Monoclinic KNaH4N2 from first principles

KNaH4N2 was built from KH2N (P21/m) by replacing 50% of the K by Rb in an ordered pattern, then replacing Rb by Na.

VASP relaxed the cell in LDA, with PBE PAW potentials (H, N, Na_pv, K_sv), a 520 eV cutoff, Gaussian smearing of 0.02 eV. That geometry also served for the hybrid PBE0 (Quantum ESPRESSO). A copy was also relaxed with the machine-learned potential PET-OMat-S.

Computing times, on virtual CPUs of a shared server
Method | k-points | One run
LDA (VASP) | 5×7×4 | not given
r2SCAN (Quantum ESPRESSO) | 5×7×4 | 3.1 min on 2 CPUs
PBE0 (Quantum ESPRESSO) | 3×4×2 | 7.7 min on 1 CPU
PET-OMat-S | n/a | under 1 s on 1 CPU
One run is the wall time to compute the 8-atom cell from scratch, at fixed geometry with those k-points, plus any analysis of its bands, orbitals and charges, which differs between methods.

A machine-learned potential finds that this structure, once disturbed, distorts and gains at least 5 meV per atom.

The crystal is monoclinic (Pm). Its primitive cell in extended XYZ format, in Å:
8
Lattice="4.3846 0 -0.02 0 3.4738 0 -0.8646 0 5.6426" pbc="T T T"
H 2.928 1.665 0.673
H 0.55 3.402 4.921
H 2.928 0.072 0.673
H 0.55 1.809 4.921
N 3.241 0.868 1.257
N 0.639 2.605 4.268
Na 0.46 2.605 1.887
K 2.785 0.868 3.89

Na has 3 N at 2.39 to 2.44 Å.

Property | Method and value
Band gap (eV) | LDA gives 1.91, PBE0 gives 4.21
Formation energy (eV/atom) | LDA gives −0.518, PET-OMat-S gives −0.376
Volume per atom (Å³) | LDA gives 10.74, PET-OMat-S gives 12.65
Harmonic-mean electron mass (m_e) | LDA gives 0.399
Mean electronic permittivity | LDA gives 3.00
Highest TO phonon at Γ (cm⁻¹) | LDA gives 3345, PET-OMat-S gives 3385

In LDA the gap is direct; the valence edge is mainly N p; the conduction edge is mainly N s and Na s.

At 0 K, LDA finds it unstable, with imaginary vibration at the zone centre (down to 74i cm⁻¹).